Trigonal CuTiO2 from first principles

CuTiO2 was derived from CuMnO2 (C2/m) by replacing Mn by Ti.

Method
The geometry is from PBEsol (VASP, 520 eV cutoff) under symmetry constraints. Values from the machine-learned potential CHGNet 0.3.0 follow a separate relaxation.

Computing times, on virtual CPUs of a shared server
Method | k-points | One run
PBEsol (VASP) | 14×14×6 | 2.4 min on 1 CPU
r2SCAN (VASP) | 14×14×6 | 6.2 min on 4 CPUs
CHGNet 0.3.0 | n/a | under 1 s on 1 CPU
One run is the wall time to compute the 4-atom cell from scratch, at fixed geometry with those k-points, plus any analysis of its bands, orbitals and charges, which differs between methods.

The Fermi velocity is from interpolated bands, which at times puts it 10 to 20% too low. The density of states is a broadened average over interpolated bands, and can be 20% or more from the value at the Fermi level itself.

Structure
data_CuTiO2
_symmetry_space_group_name_H-M 'R-3m'
_symmetry_Int_Tables_number 166
_cell_length_a 2.913
_cell_length_b 2.913
_cell_length_c 17.885
_cell_angle_alpha 90
_cell_angle_beta 90
_cell_angle_gamma 120
loop_
_atom_site_label
_atom_site_fract_x
_atom_site_fract_y
_atom_site_fract_z
O1 0 0 0.396
Ti1 0 0 0
Cu1 0 0 0.5

Properties
Property | PBEsol | CHGNet 0.3.0
Formation energy (eV/atom) | −2.044 | n/a
Volume per atom (Å³) | 10.95 | 11.59
Bulk modulus (GPa) | n/a | 148
Density of states at E_F (states/eV per atom) | 0.56 | n/a
Shear modulus (GPa) | n/a | 25
Debye temperature from elasticity (K) | n/a | 332
Highest phonon at Γ (cm⁻¹) | 682 | 504
Mean Fermi velocity (10⁵ m/s) | 3.0 | n/a

It has no band gap in PBEsol, and the states at the Fermi level are mainly Ti d. Local-orbital WC in the program SIESTA disagrees on the shear modulus, giving 48 GPa.

Stability
At 0 K, PBEsol finds no imaginary vibration at the zone centre.